Magnetic moments of LaYCo10 (Pmmm)

The starting structure is Materials Project mp-1222814.

VASP relaxed the atoms and the lattice in PBE, with PBE PAW potentials (Co, Y_sv, La), a 520 eV cutoff, Gaussian smearing of 0.1 eV and 7×5×3 k-points along the computed cell's own vectors. The spins are collinear and spin–orbit coupling is left out, so no moment has an orbital part. An atom's moment is the part within a sphere round it, so the atoms' moments needn't add up to the cell's. In a test, such moments on V to Ni lay typically 0.2 to 0.4 μB from measured ordered moments. In a test, a search of spin orders like the one below ended with antiparallel spins for three in four known antiferromagnets, and with parallel ones for seven in eight ferromagnets.

Computing times, on virtual CPUs of a shared Intel Xeon server
Method | k-points | Work | Runs | Total CPU time
PBE (VASP) | 7×5×3 | 1 cell of 12 atoms, relaxed | 6 | 21 h
A total includes any relaxation, mostly from another method's geometry, and further runs for band edges, spin states, other properties or references, whose cells and meshes can differ.

The PBE formation energy is against the pure elements, each relaxed by the same method, and has no fitted corrections. In a test on known compounds, such values lay typically 0.05 eV per atom from measured enthalpies, and over 0.18 in one case of ten. It doesn't show whether the crystal is stable against other compounds.

The crystal is orthorhombic, Pmmm (No. 47), with a = 3.940 Å, b = 4.972 Å, c = 8.671 Å. These and the sites are of the conventional cell, and the computed one has 12 atoms.

Element | Site | Position | Spin moment in PBE (μB)
Co | 2r | 0, 1/2, 0.3354 | 1.55
Co | 2q | 0, 0, 0.1730 | 1.51
Co | 1h | 1/2, 1/2, 1/2 | 1.53
Co | 1b | 1/2, 0, 0 | 1.49
Co | 4v | 1/2, 0.2428, 0.2586 | 1.53
Y | 1c | 0, 0, 1/2 | −0.31
La | 1e | 0, 1/2, 0 | −0.23

Net spin moment of the 12-atom cell: PBE gives 14.14 μB
Formation energy: PBE gives −0.064 eV/atom
Volume: PBE gives 14.16 Å³ per atom

In PBE the state given has parallel spins, and no gap or one of under 0.1 eV. Its spins started with sizes of 2.5 μB on Co. The crystal was first relaxed from a start with parallel spins, and two other patterns of signs were then tried at that geometry. The first state is the one given. The nearest other had antiparallel spins that cancel, and lay 33 meV per atom of Co above it. An order that wasn't tried may lie lower. The relaxation kept the symmetry of the atoms and their starting spins. Any distortions of under 0.02 Å were then averaged out.